Crystal record: SrPdNiZn5 (Imm2)

This crystal was modelled from SrPdNiGa5 (Imm2) by replacing Ga by Zn.

Method
Structure relaxed by r2SCAN in the program VASP. Relaxed separately: PBEsol (VASP) and the machine-learned potential PET-OMat-S.

Computing times, on virtual CPUs of a shared AMD EPYC server
Method | k-points | One run
r2SCAN (VASP) | 11×11×11 | not given
r2SCAN (GPAW) | 11×11×11 | 46 min on 8 CPUs
PBEsol (VASP) | 11×11×11 | not given
MGGAC (VASP) | 11×11×11 | not given
PET-OMat-S | n/a | under 1 s on 1 CPU
One run is the wall time to compute the 8-atom cell from scratch, at fixed geometry with those k-points, plus any analysis of its bands, orbitals and charges, which differs between methods.

The properties listed below are for a state with no moment on Ni. The density of states is a broadened average over interpolated bands, and can be 20% or more from the value at the Fermi level itself.

Structure
The crystal is orthorhombic (Imm2). Its primitive cell in extended XYZ format, in Å:
8
Lattice="-2.0034 4.8847 -3.6264 2.0034 4.8847 3.6264 2.0034 -4.8847 -3.6264" pbc="T T T"
Ni 2.003 2.474 0
Zn 2.003 4.802 0
Zn 0 3.301 -1.27
Zn 2.003 -1.583 -2.356
Zn 0 6.399 -1.398
Zn 2.003 1.514 -2.228
Sr 0 0.004 0
Pd 0 2.38 -3.626

Stability
At 0 K, PET-OMat-S finds no imaginary vibration in a supercell of 64 atoms.

Properties
Formation energy (eV/atom): r2SCAN gives −0.273, PBEsol gives −0.251, PET-OMat-S gives −0.290
Volume per atom (Å³): r2SCAN gives 17.74, PBEsol gives 17.28, PET-OMat-S gives 18.41
Bulk modulus (GPa): PET-OMat-S gives 52
Density of states at E_F (states/eV per atom): r2SCAN gives 0.44, PBEsol gives 0.45

It has no band gap in r2SCAN.